Relaxed structures: Zr6FeSb2

The amount of Ti in Zr6FeSb2 was varied, by putting it in place of one Zr atom (13-fold site) in cells of 54, 27 and 18 atoms. In each cell the atoms and the lattice relaxed.

Zr6FeSb2 (P-62m), relaxed in OFR2 (VASP):
{"group": "P-62m", "cell": {"a": 7.769, "c": 3.585}, "sites": [["Fe", "1a", 0, 0, 0], ["Sb", "2d", "1/3", "2/3", 0.5], ["Zr", "3f", 0, 0.5993, 0], ["Zr", "3g", 0, 0.2397, 0.5]]}

Zr6FeSb2 (P-62m), relaxed in HSE12s (our DFT code):
{"group": "P-62m", "cell": {"a": 7.835, "c": 3.571}, "sites": [["Fe", "1a", 0, 0, 0], ["Sb", "2d", "1/3", "2/3", 0.5], ["Zr", "3f", 0, 0.5978, 0], ["Zr", "3g", 0, 0.2404, 0.5]]}

Zr6FeSb2 (P-62m), relaxed in optB88-vdW (SIESTA):
{"group": "P-62m", "cell": {"a": 7.836, "c": 3.622}, "sites": [["Fe", "1a", 0, 0, 0], ["Sb", "2d", "1/3", "2/3", 0.5], ["Zr", "3f", 0, 0.6017, 0], ["Zr", "3g", 0, 0.2387, 0.5]]}

Ti substituting for Zr (13-fold site) in Zr6FeSb2 (P-62m), 2.78% Ti, relaxed in r2SCAN (our DFT code):
54
Lattice="-7.8035 0.0002 -7.2237 3.9015 6.7581 -7.2237 3.9017 -6.758 -7.2235" pbc="T T T"
Zr -0.938 1.624 -19.908
Zr -0.938 -1.614 -19.846
Zr 1.867 0.005 -19.846
Fe -0.01 0.018 -18.065
Zr -0.939 -1.616 -16.268
Zr 1.869 0.005 -16.268
Zr -0.934 1.617 -16.252
Zr 1.56 -2.703 -14.456
Fe -0.001 0.001 -14.46
Zr -2.32 -4.05 -14.448
Zr -3.114 0.009 -14.446
Zr 4.667 -0.015 -14.448
Zr 1.549 2.702 -14.446
Zr -2.342 4.057 -14.442
Fe -3.887 6.733 -14.437
Sb -3.93 -2.26 -12.674
Sb 3.922 2.273 -12.674
Sb 0.007 -4.501 -12.636
Sb 3.895 -2.256 -12.636
Zr -0.935 -1.61 -12.64
Zr 1.862 0.004 -12.64
Zr -0.928 1.608 -12.638
Sb -3.906 2.252 -12.636
Sb 0.003 4.508 -12.636
Zr -2.338 -4.041 -10.838
Zr 1.562 -2.706 -10.828
Zr -3.124 -0.013 -10.843
Fe 0.012 -0.02 -10.821
Zr 4.669 0.004 -10.838
Zr 1.573 2.699 -10.843
Zr -2.336 4.047 -10.831
Zr 2.967 -5.14 -8.976
Sb 0.02 -4.48 -8.998
Sb -3.907 -2.252 -9.034
Sb 3.87 -2.257 -8.998
Zr -0.927 -1.624 -9.002
Zr -5.947 0.001 -9.039
Zr 1.87 -0.009 -9.002
Zr -0.929 1.609 -9.019
Sb -3.9 2.246 -9.035
Sb 3.903 2.258 -9.034
Sb 0.004 4.5 -9.035
Zr 2.973 5.151 -9.039
Ti 1.538 -2.664 -7.218
Zr -3.136 -0.002 -7.224
Fe 0.026 -0.045 -7.226
Zr 1.57 2.714 -7.224
Zr -0.921 -1.623 -5.438
Zr 1.866 -0.014 -5.438
Zr -0.931 1.612 -5.441
Zr 1.566 -2.713 -3.624
Zr -3.112 0.013 -3.602
Fe -0.013 0.023 -3.624
Zr 1.545 2.702 -3.602

Ti substituting for Zr (13-fold site) in Zr6FeSb2 (P-62m), 2.78% Ti, relaxed in PBEsol (our DFT code):
54
Lattice="-7.7305 0.0024 -7.1186 3.8632 6.696 -7.1186 3.867 -6.6978 -7.1182" pbc="T T T"
Zr -0.933 -1.608 -19.565
Zr 1.859 0.003 -19.565
Zr -0.933 1.615 -19.605
Fe -0.003 0.004 -17.798
Zr -0.936 -1.611 -16.023
Zr 1.863 0.005 -16.023
Zr -0.931 1.612 -16.024
Zr -2.3 -4.014 -14.238
Zr 1.549 -2.682 -14.243
Zr -3.086 0.012 -14.237
Fe -0.002 0.004 -14.245
Zr 4.626 -0.015 -14.238
Zr 1.533 2.678 -14.237
Zr -2.317 4.013 -14.233
Fe -3.863 6.691 -14.23
Sb 0.008 -4.462 -12.452
Sb -3.894 -2.24 -12.492
Sb 3.86 -2.238 -12.452
Zr -0.932 -1.607 -12.458
Zr 1.858 0.004 -12.458
Zr -0.927 1.606 -12.452
Sb -3.871 2.233 -12.453
Sb 3.887 2.252 -12.492
Sb 0.002 4.469 -12.453
Zr -2.311 -4.002 -10.679
Zr 1.548 -2.681 -10.669
Zr -3.099 -0.012 -10.688
Fe 0.008 -0.014 -10.669
Zr 4.621 0 -10.679
Zr 1.559 2.678 -10.688
Zr -2.319 4.016 -10.676
Zr 2.936 -5.085 -8.862
Sb 0.022 -4.439 -8.865
Sb -3.868 -2.23 -8.903
Sb 3.834 -2.239 -8.865
Zr -0.922 -1.616 -8.872
Zr -5.878 0.001 -8.902
Zr 1.861 -0.01 -8.872
Zr -0.926 1.604 -8.898
Sb -3.862 2.228 -8.904
Sb 3.865 2.235 -8.903
Sb 0.002 4.459 -8.904
Zr 2.938 5.091 -8.902
Ti 1.529 -2.648 -7.116
Zr -3.103 0 -7.119
Fe 0.017 -0.029 -7.119
Zr 1.551 2.687 -7.119
Zr -0.918 -1.616 -5.361
Zr 1.859 -0.013 -5.361
Zr -0.928 1.607 -5.343
Zr 1.55 -2.684 -3.571
Fe -0.003 0.005 -3.567
Zr -3.09 0.012 -3.548
Zr 1.535 2.682 -3.548

Ti substituting for Zr (13-fold site) in Zr6FeSb2 (P-62m), 2.78% Ti, relaxed in HSE06 (our DFT code) (doubtful: the cells may differ in a second way, such as a distortion that only some of them made, so their differences needn't come from the stated change):
54
Lattice="-7.7828 -0.0179 -7.2212 3.9069 6.7311 -7.2212 3.8741 -6.7101 -7.2193" pbc="T T T"
Zr -0.932 -1.582 -19.808
Zr 1.835 0.016 -19.808
Fe -0.088 0.152 -18.065
Zr -0.933 -1.589 -16.31
Zr 1.843 0.013 -16.31
Zr -0.925 1.603 -16.08
Zr -2.303 -3.998 -14.457
Zr 4.613 -0.005 -14.457
Fe -3.844 6.659 -14.482
Zr 1.548 -2.681 -14.434
Fe 0.063 -0.109 -14.423
Zr -3.174 -0.013 -14.432
Zr 1.598 2.743 -14.432
Zr -2.34 4.053 -14.449
Zr -0.932 1.614 -12.766
Sb -3.937 -2.247 -12.664
Sb 3.914 2.286 -12.664
Sb -0.008 -4.497 -12.644
Sb 3.898 -2.242 -12.644
Zr -0.946 -1.621 -12.612
Zr 1.877 0.009 -12.612
Sb -3.902 2.237 -12.63
Sb 0.014 4.498 -12.63
Zr 1.592 -2.758 -10.883
Zr -3.099 -0.001 -10.852
Fe -0.054 0.094 -10.9
Zr 1.551 2.683 -10.852
Zr -2.376 -4.037 -10.843
Zr 4.684 0.039 -10.843
Zr -2.296 3.977 -10.844
Zr -0.917 -1.579 -9.135
Zr -5.91 -0.007 -9.052
Zr 1.826 0.005 -9.135
Zr 2.961 5.115 -9.052
Sb -0.015 -4.441 -9.008
Sb -3.878 -2.242 -9.019
Sb 3.853 -2.208 -9.008
Zr -0.906 1.57 -9.005
Sb -3.864 2.225 -9.022
Sb 3.881 2.238 -9.019
Sb 0.005 4.459 -9.022
Zr 2.924 -5.064 -8.901
Ti 1.427 -2.471 -7.219
Fe 0.231 -0.4 -7.208
Zr -3.091 -0.033 -7.216
Zr 1.574 2.661 -7.216
Zr 2.936 -5.086 -5.59
Zr -0.913 1.581 -5.421
Zr -0.922 -1.583 -5.283
Zr 1.832 0.007 -5.283
Zr -3.122 0.015 -3.574
Zr 1.548 2.712 -3.574
Zr 1.609 -2.786 -3.544
Fe -0.057 0.098 -3.534

Ti substituting for Zr (13-fold site) in Zr6FeSb2 (P-62m), 5.56% Ti, relaxed in r2SCAN (our DFT code):
27
Lattice="7.7921 -0.0033 3.6028 -3.8988 6.7529 3.6026 -3.8932 -6.7498 3.6028" pbc="T T T"
Zr -0.931 -1.606 1.808
Zr 1.857 0.003 1.808
Zr -0.932 1.615 1.754
Zr -2.306 -4.051 3.613
Zr 1.562 -2.706 3.621
Zr -3.1 0.021 3.592
Fe -0.007 0.013 3.615
Zr 4.661 -0.029 3.613
Zr 1.532 2.695 3.592
Zr -2.338 4.05 3.59
Sb 0.026 -4.486 5.442
Sb -3.923 -2.251 5.369
Sb 3.872 -2.266 5.442
Zr -0.925 -1.624 5.44
Zr 1.869 -0.011 5.44
Zr -0.933 1.616 5.419
Sb -3.89 2.259 5.403
Sb 3.911 2.272 5.369
Sb -0.011 4.498 5.403
Ti 1.544 -2.675 7.199
Zr -3.139 0.003 7.206
Fe 0.009 -0.016 7.207
Zr 1.567 2.72 7.206
Zr -0.928 -1.623 8.966
Zr 1.87 -0.008 8.966
Zr -0.934 1.618 9.039
Fe 0.019 -0.033 10.786

Ti substituting for Zr (13-fold site) in Zr6FeSb2 (P-62m), 5.56% Ti, relaxed in PBEsol (our DFT code):
27
Lattice="7.7208 -0.0061 3.5495 -3.8657 6.6955 3.5495 -3.8552 -6.6895 3.5495" pbc="T T T"
Zr -0.931 1.612 1.737
Zr -0.928 -1.606 1.78
Zr 1.855 0.001 1.78
Zr -3.075 0.023 3.538
Zr 1.517 2.675 3.538
Zr -2.317 4.013 3.537
Zr -2.284 -4.017 3.561
Zr 1.548 -2.682 3.566
Fe -0.004 0.007 3.559
Zr 4.62 -0.031 3.561
Sb -3.887 -2.228 5.287
Zr -0.93 1.61 5.334
Sb -3.856 2.239 5.323
Sb 3.873 2.252 5.287
Sb -0.011 4.459 5.323
Sb 0.03 -4.446 5.364
Sb 3.835 -2.25 5.364
Zr -0.923 -1.618 5.352
Zr 1.863 -0.01 5.352
Ti 1.528 -2.647 7.095
Zr -3.109 0.003 7.099
Fe 0.012 -0.02 7.098
Zr 1.552 2.694 7.099
Zr -0.923 -1.616 8.842
Zr 1.861 -0.009 8.842
Zr -0.929 1.609 8.902
Fe 0.01 -0.017 10.635

Ti substituting for Zr (13-fold site) in Zr6FeSb2 (P-62m), 5.56% Ti, relaxed in HSE06 (our DFT code):
27
Lattice="7.7969 -0.0017 3.5613 -3.8995 6.7541 3.5604 -3.897 -6.7531 3.5613" pbc="T T T"
Zr -0.935 1.619 1.731
Zr -0.934 -1.609 1.794
Zr 1.86 0.004 1.794
Zr -3.108 0.018 3.548
Zr 1.539 2.701 3.548
Zr -2.339 4.052 3.545
Fe -3.869 6.701 3.535
Zr -2.302 -4.047 3.574
Zr 1.567 -2.714 3.585
Fe -0.007 0.012 3.566
Zr 4.656 -0.03 3.574
Sb -3.924 -2.253 5.309
Sb -3.891 2.26 5.338
Sb 3.913 2.272 5.309
Sb -0.012 4.5 5.338
Sb 0.025 -4.491 5.379
Sb 3.877 -2.267 5.379
Zr -0.923 -1.627 5.384
Zr 1.87 -0.014 5.384
Zr -0.936 1.622 5.355
Ti 1.557 -2.696 7.112
Zr -3.146 0.006 7.122
Fe -0.006 0.01 7.128
Zr 1.568 2.728 7.122
Zr -0.929 -1.628 8.853
Zr 1.874 -0.009 8.853
Zr -0.938 1.625 8.941

Ti substituting for Zr (13-fold site) in Zr6FeSb2 (P-62m), 8.33% Ti, relaxed in r2SCAN (our DFT code):
{"group": "Amm2", "cell": {"a": 7.192, "b": 13.492, "c": 7.779}, "sites": [["Fe", "2a", 0, 0, 0.0155], ["Fe", "2b", 0.5, 0, 0.9929], ["Sb", "8f", 0.2469, 0.1643, 0.4989], ["Ti", "2a", 0, 0, 0.3901], ["Zr", "2b", 0.5, 0, 0.4041], ["Zr", "4c", 0.2399, 0, 0.7606], ["Zr", "4d", 0, 0.2016, 0.8004], ["Zr", "4e", 0.5, 0.1994, 0.7995], ["Zr", "8f", 0.2518, 0.1196, 0.1202]]}

Ti substituting for Zr (13-fold site) in Zr6FeSb2 (P-62m), 8.33% Ti, relaxed in PBEsol (our DFT code):
{"group": "Amm2", "cell": {"a": 7.08, "b": 13.357, "c": 7.726}, "sites": [["Fe", "2a", 0, 0, 0.005], ["Fe", "2b", 0.5, 0, 0.0005], ["Sb", "8f", 0.2467, 0.1642, 0.499], ["Ti", "2a", 0, 0, 0.3954], ["Zr", "2b", 0.5, 0, 0.4001], ["Zr", "4c", 0.246, 0, 0.7594], ["Zr", "4d", 0, 0.2004, 0.8003], ["Zr", "4e", 0.5, 0.2006, 0.7995], ["Zr", "8f", 0.2481, 0.1203, 0.1211]]}

Ti substituting for Zr (13-fold site) in Zr6FeSb2 (P-62m), 8.33% Ti, relaxed in OFR2 (VASP):
{"group": "Amm2", "cell": {"a": 7.129, "b": 13.41, "c": 7.742}, "sites": [["Fe", "2a", 0, 0, 0.0105], ["Fe", "2b", 0.5, 0, 0.9969], ["Sb", "8f", 0.2469, 0.1643, 0.4989], ["Ti", "2a", 0, 0, 0.3925], ["Zr", "2b", 0.5, 0, 0.4019], ["Zr", "4c", 0.2427, 0, 0.76], ["Zr", "4d", 0, 0.2009, 0.8004], ["Zr", "4e", 0.5, 0.1999, 0.7996], ["Zr", "8f", 0.25, 0.12, 0.1206]]}

Ti substituting for Zr (13-fold site) in Zr6FeSb2 (P-62m), 8.33% Ti, relaxed in HSE12s (our DFT code) (doubtful: the cells may differ in a second way, such as a distortion that only some of them made, so their differences needn't come from the stated change):
{"group": "Amm2", "cell": {"a": 7.211, "b": 13.47, "c": 7.732}, "sites": [["Fe", "2a", 0, 0, 0.0255], ["Fe", "2b", 0.5, 0, 0.9814], ["Sb", "8f", 0.2471, 0.165, 0.499], ["Ti", "2a", 0, 0, 0.3904], ["Zr", "2b", 0.5, 0, 0.4149], ["Zr", "4c", 0.2253, 0, 0.7589], ["Zr", "4d", 0, 0.2045, 0.7983], ["Zr", "4e", 0.5, 0.1991, 0.7978], ["Zr", "8f", 0.26, 0.1196, 0.1205]]}

Ti substituting for Zr (13-fold site) in Zr6FeSb2 (P-62m), 8.33% Ti, relaxed in HSE06 (our DFT code) (doubtful: the cells may differ in a second way, such as a distortion that only some of them made, so their differences needn't come from the stated change):
{"group": "Amm2", "cell": {"a": 7.177, "b": 13.486, "c": 7.722}, "sites": [["Fe", "2a", 0, 0, 0.0333], ["Fe", "2b", 0.5, 0, 0.9828], ["Sb", "8f", 0.2466, 0.1645, 0.4988], ["Ti", "2a", 0, 0, 0.3812], ["Zr", "2b", 0.5, 0, 0.4124], ["Zr", "4c", 0.2324, 0, 0.7606], ["Zr", "4d", 0, 0.2032, 0.8003], ["Zr", "4e", 0.5, 0.1988, 0.7984], ["Zr", "8f", 0.2588, 0.1193, 0.1192]]}

Ti substituting for Zr (13-fold site) in Zr6FeSb2 (P-62m), 8.33% Ti, relaxed in optB88-vdW (SIESTA):
{"group": "Amm2", "cell": {"a": 7.194, "b": 13.528, "c": 7.815}, "sites": [["Fe", "2a", 0, 0, 0.0097], ["Fe", "2b", 0.5, 0, 0.9986], ["Sb", "8f", 0.2468, 0.164, 0.4989], ["Ti", "2a", 0, 0, 0.3898], ["Zr", "2b", 0.5, 0, 0.3987], ["Zr", "4c", 0.2441, 0, 0.7611], ["Zr", "4d", 0, 0.1996, 0.8015], ["Zr", "4e", 0.5, 0.199, 0.8008], ["Zr", "8f", 0.2495, 0.1198, 0.1202]]}
